Relaxed structures: LiGaO2

In LiGaO2, every Ga atom was replaced by Al, Sc or In. Each began in the structure of LiGaO2, and the atoms and the lattice relaxed within its symmetry.

LiAlO2 (P63/mmc), unstable to distortion according to a learned potential, relaxed in LDA (VASP):
{"group": "P6_3/mmc", "cell": {"a": 2.848, "c": 10.843}, "sites": [["Al", "2a", 0, 0, 0], ["Li", "2c", "1/3", "2/3", 0.25], ["O", "4f", "1/3", "2/3", 0.0899]]}

LiAlO2 (P63/mmc), held on the lattice of LiGaO2, relaxed in LDA (VASP):
{"group": "P6_3/mmc", "cell": {"a": 2.963, "c": 11.052}, "sites": [["Al", "2a", 0, 0, 0], ["Li", "2c", "1/3", "2/3", 0.25], ["O", "4f", "1/3", "2/3", 0.0875]]}
